Relaxed structures: TaNb3Se8

In TaNb3Se8, one Nb atom in 6 (site 1 of 2) was replaced by V or Sb. All runs used one cell of 24 atoms, in which the atoms and the lattice relaxed.

TaNb3Se8 (P2/m), relaxed in PBEsol:
{"group": "P2/m", "cell": {"a": 5.754, "b": 3.403, "c": 13.05, "beta": 90.03}, "sites": [["Nb", "1e", 0.5, 0.5, 0], ["Nb", "2m", 0.0009, 0, 0.2491], ["Se", "2m", 0.221, 0, 0.0782], ["Se", "2m", 0.2228, 0, 0.5769], ["Se", "2n", 0.2791, 0.5, 0.8276], ["Se", "2n", 0.2797, 0.5, 0.3282], ["Ta", "1h", 0.5, 0.5, 0.5]]}

V substituting for Nb (site 1 of 2) in TaNb3Se8 (P2/m), 1 in 6, spin-polarized, relaxed in PBEsol:
{"group": "C2/m", "cell": {"a": 11.426, "b": 6.792, "c": 14.154, "beta": 113.7}, "sites": [["Nb", "2b", 0, 0.5, 0], ["Nb", "8j", 0.126, 0.251, 0.754], ["Se", "4i", 0.0536, 0.5, 0.3287], ["Se", "4i", 0.0552, 0, 0.3241], ["Se", "4i", 0.1929, 0.5, 0.1758], ["Se", "4i", 0.1953, 0, 0.1658], ["Se", "8j", 0.101, 0.2439, 0.9258], ["Se", "8j", 0.1491, 0.2488, 0.5776], ["Ta", "4i", 0.2489, 0, 0.4987], ["V", "2a", 0, 0, 0]]}

V substituting for Nb (site 1 of 2) in TaNb3Se8 (P2/m), 1 in 6, spin-polarized, relaxed in r2SCAN (doubtful):
{"group": "C2/m", "cell": {"a": 11.658, "b": 7.076, "c": 14.258, "beta": 114.07}, "sites": [["Nb", "2b", 0, 0.5, 0], ["Nb", "8j", 0.1254, 0.2544, 0.7564], ["Se", "4i", 0.0478, 0, 0.3292], ["Se", "4i", 0.0484, 0.5, 0.3308], ["Se", "4i", 0.2015, 0.5, 0.1749], ["Se", "4i", 0.202, 0, 0.1696], ["Se", "8j", 0.0941, 0.2487, 0.9232], ["Se", "8j", 0.1583, 0.2501, 0.5787], ["Ta", "4i", 0.2471, 0, 0.4984], ["V", "2a", 0, 0, 0]]}

Sb substituting for Nb (site 1 of 2) in TaNb3Se8 (P2/m), 1 in 6, relaxed in PBEsol:
{"group": "C2/m", "cell": {"a": 11.428, "b": 7.139, "c": 14.103, "beta": 112.94}, "sites": [["Nb", "2b", 0, 0.5, 0], ["Nb", "8j", 0.1225, 0.2149, 0.751], ["Sb", "2a", 0, 0, 0], ["Se", "4i", 0.0413, 0.5, 0.3266], ["Se", "4i", 0.0636, 0, 0.3329], ["Se", "4i", 0.1895, 0.5, 0.1754], ["Se", "4i", 0.223, 0, 0.1917], ["Se", "8j", 0.1067, 0.2707, 0.9224], ["Se", "8j", 0.149, 0.2457, 0.5737], ["Ta", "4i", 0.2378, 0.5, 0.4938]]}

Sb substituting for Nb (site 1 of 2) in TaNb3Se8 (P2/m), 1 in 6, relaxed in r2SCAN:
{"group": "C2/m", "cell": {"a": 11.778, "b": 7.278, "c": 14.246, "beta": 113.53}, "sites": [["Nb", "2b", 0, 0.5, 0], ["Nb", "8j", 0.1219, 0.213, 0.7521], ["Sb", "2a", 0, 0, 0], ["Se", "4i", 0.0359, 0.5, 0.3308], ["Se", "4i", 0.0558, 0, 0.3376], ["Se", "4i", 0.1964, 0.5, 0.1712], ["Se", "4i", 0.2298, 0, 0.1866], ["Se", "8j", 0.0962, 0.268, 0.9199], ["Se", "8j", 0.1606, 0.2454, 0.5772], ["Ta", "4i", 0.2337, 0.5, 0.4913]]}
